Relaxed structures: Sr2ZrVO6

In Sr2ZrVO6, every V atom was replaced by Cr or Ta. Each began in the structure of Sr2ZrVO6, and the atoms and the lattice relaxed within its symmetry.

Sr2ZrVO6 (P4/mmm), spin-polarized, unstable to distortion according to a learned potential, relaxed in PBEsol (VASP):
{"group": "P4/mmm", "cell": {"a": 4.013, "c": 7.917}, "sites": [["O", "2e", 0, 0.5, 0.5], ["O", "2f", 0, 0.5, 0], ["O", "2h", 0.5, 0.5, 0.2355], ["Sr", "2g", 0, 0, 0.2327], ["V", "1c", 0.5, 0.5, 0], ["Zr", "1d", 0.5, 0.5, 0.5]]}

Sr2ZrTaO6 (P4/mmm), held on the lattice of Sr2ZrVO6, relaxed in PBEsol (VASP):
{"group": "P4/mmm", "cell": {"a": 4.013, "c": 7.916}, "sites": [["O", "2e", 0, 0.5, 0.5], ["O", "2f", 0, 0.5, 0], ["O", "2h", 0.5, 0.5, 0.2449], ["Sr", "2g", 0, 0, 0.2506], ["Ta", "1c", 0.5, 0.5, 0], ["Zr", "1d", 0.5, 0.5, 0.5]]}
